Trigonal WSnS2Se2 from first principles

WSnS2Se2 was built from TaSnS2Se2 (P-3m1; itself made from SnS2 by substitution) by replacing Ta by W.

Method
Structure relaxed by rVV10 in our DFT code. Also run on that structure: the hybrid HSE06 (our DFT code). Relaxed separately: r2SCAN+rVV10 (VASP).

Computing times, on virtual CPUs of a shared AMD EPYC server
Method | k-points | One run
rVV10 (our DFT code) | 12×12×3 | 34 s on 1 CPU
mBEEF (VASP) | 12×12×3 | not given
r2SCAN+rVV10 (VASP) | 12×12×3 | not given
HSE06 (our DFT code) | 10×10×3 | 74 s on 4 CPUs
RPA@r2SCAN (VASP) | n/a | not given
One run is the wall time to compute the 6-atom cell from scratch, at fixed geometry with those k-points, plus any analysis of its bands, orbitals and charges, which differs between methods. The RPA's time for a cell covers about twenty starts of its program, on the primitive cell and several k-meshes, which count as one run.

A machine-learned potential finds that this structure, once disturbed, distorts and gains at least 86 meV per atom. The formation energy's elemental references include the S8 molecule. HSE06 tends to make a metal's bands too wide and its moments too large, so a GGA is often nearer to measurement. The density of states is a broadened average over interpolated bands, and can be 20% or more from the value at the Fermi level itself. The geometry comes from the rVV10 functional, which tends to make lattice constants too large, by up to about 3%.

Structure
{"space_group": "P-3m1 (No. 164)", "abc_angstrom": [3.598, 3.598, 12.058], "angles": [90, 90, 120], "sites": [["S", "2d", 0.6667, 0.3333, 0.372], ["Se", "2d", 0.3333, 0.6667, 0.1315], ["Sn", "1b", 0, 0, 0.5], ["W", "1a", 0, 0, 0]]}

Stability
At 0 K, rVV10 finds no imaginary vibration at the zone centre. The RPA's numerical error is about 5 meV per atom in a crystal with a clear gap and 15 in one without, or at times three times that, so it doesn't resolve smaller differences. In RPA@r2SCAN (VASP), at the rVV10 geometry and so with some strain energy, this crystal's formation energy from the elements is −0.403 eV/atom.

Properties
Method | Formation energy (eV/atom) | Volume per atom (Å³) | Density of states at E_F (states/eV per atom) | Highest phonon at Γ (cm⁻¹)
rVV10 | −0.310 | 22.53 | 0.31 | 344
HSE06 | n/a | n/a | 0.21 | n/a
r2SCAN+rVV10 | −0.405 | 21.95 | 0.24 | n/a

It has no band gap in rVV10. It has none in HSE06 either.